Relaxed structures: SiGe

Biaxial strain was applied to SiGe in the (100) plane. Positive strain is tensile. Indices refer to the conventional cell of the ordered crystal (P-4m2). On the cubic axes of the simpler crystal in which Si and Ge aren't told apart, (100) is of the type {110}. The atoms and the rest of the lattice relaxed, so that the only stress is the imposed one.

SiGe (P-4m2), relaxed in HSE06 (VASP):
{"group": "P-4m2", "cell": {"a": 3.924, "c": 11.08}, "sites": [["Ge", "1a", 0, 0, 0], ["Ge", "1d", 0, 0, 0.5], ["Ge", "2g", 0, 0.5, 0.3698], ["Si", "2f", 0.5, 0.5, 0.2449], ["Si", "2g", 0, 0.5, 0.8747]]}

SiGe (P-4m2), relaxed in PBEsol (GPAW):
{"group": "P-4m2", "cell": {"a": 3.935, "c": 11.082}, "sites": [["Ge", "1a", 0, 0, 0], ["Ge", "1d", 0, 0, 0.5], ["Ge", "2g", 0, 0.5, 0.3698], ["Si", "2f", 0.5, 0.5, 0.2447], ["Si", "2g", 0, 0.5, 0.8745]]}

SiGe (P-4m2), relaxed in AM05 (VASP):
{"group": "P-4m2", "cell": {"a": 3.938, "c": 11.097}, "sites": [["Ge", "1a", 0, 0, 0], ["Ge", "1d", 0, 0, 0.5], ["Ge", "2g", 0, 0.5, 0.3694], ["Si", "2f", 0.5, 0.5, 0.2444], ["Si", "2g", 0, 0.5, 0.8745]]}

SiGe (P-4m2), relaxed in r2SCAN-L (VASP):
{"group": "P-4m2", "cell": {"a": 3.926, "c": 11.089}, "sites": [["Ge", "1a", 0, 0, 0], ["Ge", "1d", 0, 0, 0.5], ["Ge", "2g", 0, 0.5, 0.3697], ["Si", "2f", 0.5, 0.5, 0.2446], ["Si", "2g", 0, 0.5, 0.8744]]}

SiGe (P-4m2), relaxed in SCAN (VASP):
{"group": "P-4m2", "cell": {"a": 3.912, "c": 11.055}, "sites": [["Ge", "1a", 0, 0, 0], ["Ge", "1d", 0, 0, 0.5], ["Ge", "2g", 0, 0.5, 0.3694], ["Si", "2f", 0.5, 0.5, 0.2447], ["Si", "2g", 0, 0.5, 0.8748]]}

SiGe (P-4m2), +0.5% biaxial strain in the (100) plane, relaxed in HSE06 (VASP):
{"group": "Pmm2", "cell": {"a": 3.916, "b": 3.943, "c": 11.135}, "sites": [["Ge", "1a", 0, 0, 0.4998], ["Ge", "1a", 0, 0, 0.9998], ["Ge", "1b", 0, 0.5, 0.3701], ["Ge", "1c", 0.5, 0, 0.6304], ["Si", "1b", 0, 0.5, 0.8749], ["Si", "1c", 0.5, 0, 0.1255], ["Si", "1d", 0.5, 0.5, 0.2447], ["Si", "1d", 0.5, 0.5, 0.7549]]}

SiGe (P-4m2), +0.5% biaxial strain in the (100) plane, relaxed in PBEsol (GPAW):
{"group": "Pmm2", "cell": {"a": 3.925, "b": 3.954, "c": 11.138}, "sites": [["Ge", "1a", 0, 0, 0.4998], ["Ge", "1a", 0, 0, 0.9997], ["Ge", "1b", 0, 0.5, 0.37], ["Ge", "1c", 0.5, 0, 0.6305], ["Si", "1b", 0, 0.5, 0.8747], ["Si", "1c", 0.5, 0, 0.1257], ["Si", "1d", 0.5, 0.5, 0.2445], ["Si", "1d", 0.5, 0.5, 0.7551]]}

SiGe (P-4m2), +0.5% biaxial strain in the (100) plane, relaxed in r2SCAN (VASP):
{"group": "Pmm2", "cell": {"a": 3.918, "b": 3.946, "c": 11.127}, "sites": [["Ge", "1a", 0, 0, 0.4998], ["Ge", "1a", 0, 0, 0.9998], ["Ge", "1b", 0, 0.5, 0.3701], ["Ge", "1c", 0.5, 0, 0.6303], ["Si", "1b", 0, 0.5, 0.8748], ["Si", "1c", 0.5, 0, 0.1256], ["Si", "1d", 0.5, 0.5, 0.2448], ["Si", "1d", 0.5, 0.5, 0.7548]]}

SiGe (P-4m2), +0.5% biaxial strain in the (100) plane, relaxed in r2SCAN-L (VASP):
{"group": "Pmm2", "cell": {"a": 3.916, "b": 3.946, "c": 11.145}, "sites": [["Ge", "1a", 0, 0, 0.4997], ["Ge", "1a", 0, 0, 0.9997], ["Ge", "1b", 0, 0.5, 0.3699], ["Ge", "1c", 0.5, 0, 0.6306], ["Si", "1b", 0, 0.5, 0.8747], ["Si", "1c", 0.5, 0, 0.1258], ["Si", "1d", 0.5, 0.5, 0.2443], ["Si", "1d", 0.5, 0.5, 0.7553]]}

SiGe (P-4m2), +1% biaxial strain in the (100) plane, relaxed in HSE06 (VASP):
{"group": "Pmm2", "cell": {"a": 3.908, "b": 3.963, "c": 11.191}, "sites": [["Ge", "1a", 0, 0, 0.4996], ["Ge", "1a", 0, 0, 0.9996], ["Ge", "1b", 0, 0.5, 0.3703], ["Ge", "1c", 0.5, 0, 0.6306], ["Si", "1b", 0, 0.5, 0.8751], ["Si", "1c", 0.5, 0, 0.1257], ["Si", "1d", 0.5, 0.5, 0.2445], ["Si", "1d", 0.5, 0.5, 0.7547]]}

SiGe (P-4m2), +1% biaxial strain in the (100) plane, relaxed in PBEsol (GPAW):
{"group": "Pmm2", "cell": {"a": 3.916, "b": 3.974, "c": 11.193}, "sites": [["Ge", "1a", 0, 0, 0.4995], ["Ge", "1a", 0, 0, 0.9995], ["Ge", "1b", 0, 0.5, 0.3703], ["Ge", "1c", 0.5, 0, 0.6307], ["Si", "1b", 0, 0.5, 0.875], ["Si", "1c", 0.5, 0, 0.1259], ["Si", "1d", 0.5, 0.5, 0.2443], ["Si", "1d", 0.5, 0.5, 0.7548]]}

SiGe (P-4m2), +1% biaxial strain in the (100) plane, relaxed in r2SCAN (VASP):
{"group": "Pmm2", "cell": {"a": 3.91, "b": 3.965, "c": 11.182}, "sites": [["Ge", "1a", 0, 0, 0.4996], ["Ge", "1a", 0, 0, 0.9995], ["Ge", "1b", 0, 0.5, 0.3703], ["Ge", "1c", 0.5, 0, 0.6305], ["Si", "1b", 0, 0.5, 0.875], ["Si", "1c", 0.5, 0, 0.1258], ["Si", "1d", 0.5, 0.5, 0.2446], ["Si", "1d", 0.5, 0.5, 0.7546]]}

SiGe (P-4m2), +1% biaxial strain in the (100) plane, relaxed in r2SCAN-L (VASP):
{"group": "Pmm2", "cell": {"a": 3.907, "b": 3.966, "c": 11.2}, "sites": [["Ge", "1a", 0, 0, 0.4995], ["Ge", "1a", 0, 0, 0.9995], ["Ge", "1b", 0, 0.5, 0.3701], ["Ge", "1c", 0.5, 0, 0.6309], ["Si", "1b", 0, 0.5, 0.8749], ["Si", "1c", 0.5, 0, 0.126], ["Si", "1d", 0.5, 0.5, 0.2441], ["Si", "1d", 0.5, 0.5, 0.7551]]}

SiGe (P-4m2), +1.5% biaxial strain in the (100) plane, relaxed in HSE06 (VASP):
{"group": "Pmm2", "cell": {"a": 3.901, "b": 3.983, "c": 11.246}, "sites": [["Ge", "1a", 0, 0, 0.4994], ["Ge", "1a", 0, 0, 0.9994], ["Ge", "1b", 0, 0.5, 0.3705], ["Ge", "1c", 0.5, 0, 0.6308], ["Si", "1b", 0, 0.5, 0.8753], ["Si", "1c", 0.5, 0, 0.1258], ["Si", "1d", 0.5, 0.5, 0.2443], ["Si", "1d", 0.5, 0.5, 0.7546]]}

SiGe (P-4m2), +1.5% biaxial strain in the (100) plane, relaxed in PBEsol (GPAW):
{"group": "Pmm2", "cell": {"a": 3.908, "b": 3.994, "c": 11.249}, "sites": [["Ge", "1a", 0, 0, 0.4993], ["Ge", "1a", 0, 0, 0.9993], ["Ge", "1b", 0, 0.5, 0.3705], ["Ge", "1c", 0.5, 0, 0.6309], ["Si", "1b", 0, 0.5, 0.8752], ["Si", "1c", 0.5, 0, 0.1261], ["Si", "1d", 0.5, 0.5, 0.2441], ["Si", "1d", 0.5, 0.5, 0.7547]]}

SiGe (P-4m2), +1.5% biaxial strain in the (100) plane, relaxed in r2SCAN (VASP):
{"group": "Pmm2", "cell": {"a": 3.903, "b": 3.985, "c": 11.238}, "sites": [["Ge", "1a", 0, 0, 0.4994], ["Ge", "1a", 0, 0, 0.9993], ["Ge", "1b", 0, 0.5, 0.3705], ["Ge", "1c", 0.5, 0, 0.6307], ["Si", "1b", 0, 0.5, 0.8752], ["Si", "1c", 0.5, 0, 0.1259], ["Si", "1d", 0.5, 0.5, 0.2444], ["Si", "1d", 0.5, 0.5, 0.7545]]}

SiGe (P-4m2), +1.5% biaxial strain in the (100) plane, relaxed in AM05 (VASP):
{"group": "Pmm2", "cell": {"a": 3.913, "b": 3.997, "c": 11.264}, "sites": [["Ge", "1a", 0, 0, 0.4993], ["Ge", "1a", 0, 0, 0.9993], ["Ge", "1b", 0, 0.5, 0.3701], ["Ge", "1c", 0.5, 0, 0.6313], ["Si", "1b", 0, 0.5, 0.8752], ["Si", "1c", 0.5, 0, 0.1261], ["Si", "1d", 0.5, 0.5, 0.2437], ["Si", "1d", 0.5, 0.5, 0.755]]}

SiGe (P-4m2), +1.5% biaxial strain in the (100) plane, relaxed in r2SCAN-L (VASP):
{"group": "Pmm2", "cell": {"a": 3.898, "b": 3.985, "c": 11.256}, "sites": [["Ge", "1a", 0, 0, 0.4993], ["Ge", "1a", 0, 0, 0.9992], ["Ge", "1b", 0, 0.5, 0.3701], ["Ge", "1c", 0.5, 0, 0.6313], ["Si", "1b", 0, 0.5, 0.8751], ["Si", "1c", 0.5, 0, 0.1261], ["Si", "1d", 0.5, 0.5, 0.2438], ["Si", "1d", 0.5, 0.5, 0.7551]]}

SiGe (P-4m2), +1.5% biaxial strain in the (100) plane, relaxed in SCAN (VASP):
{"group": "Pmm2", "cell": {"a": 3.89, "b": 3.971, "c": 11.221}, "sites": [["Ge", "1a", 0, 0, 0.4996], ["Ge", "1a", 0, 0, 0.9995], ["Ge", "1b", 0, 0.5, 0.3702], ["Ge", "1c", 0.5, 0, 0.6312], ["Si", "1b", 0, 0.5, 0.8752], ["Si", "1c", 0.5, 0, 0.1257], ["Si", "1d", 0.5, 0.5, 0.2441], ["Si", "1d", 0.5, 0.5, 0.7546]]}

SiGe (P-4m2), +1.5% biaxial strain in the (100) plane, other dimensions held, relaxed in HSE06 (VASP):
{"group": "Pmm2", "cell": {"a": 3.924, "b": 3.983, "c": 11.246}, "sites": [["Ge", "1a", 0, 0, 0.4996], ["Ge", "1a", 0, 0, 0.9996], ["Ge", "1b", 0, 0.5, 0.3703], ["Ge", "1c", 0.5, 0, 0.6306], ["Si", "1b", 0, 0.5, 0.8751], ["Si", "1c", 0.5, 0, 0.1257], ["Si", "1d", 0.5, 0.5, 0.2444], ["Si", "1d", 0.5, 0.5, 0.7547]]}

SiGe (P-4m2), +1.5% biaxial strain in the (100) plane, other dimensions held, relaxed in PBEsol (GPAW):
{"group": "Pmm2", "cell": {"a": 3.935, "b": 3.994, "c": 11.249}, "sites": [["Ge", "1a", 0, 0, 0.4995], ["Ge", "1a", 0, 0, 0.9995], ["Ge", "1b", 0, 0.5, 0.3703], ["Ge", "1c", 0.5, 0, 0.6307], ["Si", "1b", 0, 0.5, 0.875], ["Si", "1c", 0.5, 0, 0.1259], ["Si", "1d", 0.5, 0.5, 0.2443], ["Si", "1d", 0.5, 0.5, 0.7549]]}

SiGe (P-4m2), +1.5% biaxial strain in the (100) plane, other dimensions held, relaxed in r2SCAN (VASP):
{"group": "Pmm2", "cell": {"a": 3.926, "b": 3.985, "c": 11.238}, "sites": [["Ge", "1a", 0, 0, 0.4996], ["Ge", "1a", 0, 0, 0.9995], ["Ge", "1b", 0, 0.5, 0.3703], ["Ge", "1c", 0.5, 0, 0.6306], ["Si", "1b", 0, 0.5, 0.875], ["Si", "1c", 0.5, 0, 0.1258], ["Si", "1d", 0.5, 0.5, 0.2446], ["Si", "1d", 0.5, 0.5, 0.7546]]}

SiGe (P-4m2), +1.5% biaxial strain in the (100) plane, other dimensions held, relaxed in r2SCAN-L (VASP):
{"group": "Pmm2", "cell": {"a": 3.927, "b": 3.985, "c": 11.256}, "sites": [["Ge", "1a", 0, 0, 0.4995], ["Ge", "1a", 0, 0, 0.9995], ["Ge", "1b", 0, 0.5, 0.3699], ["Ge", "1c", 0.5, 0, 0.631], ["Si", "1b", 0, 0.5, 0.8749], ["Si", "1c", 0.5, 0, 0.1259], ["Si", "1d", 0.5, 0.5, 0.244], ["Si", "1d", 0.5, 0.5, 0.7553]]}
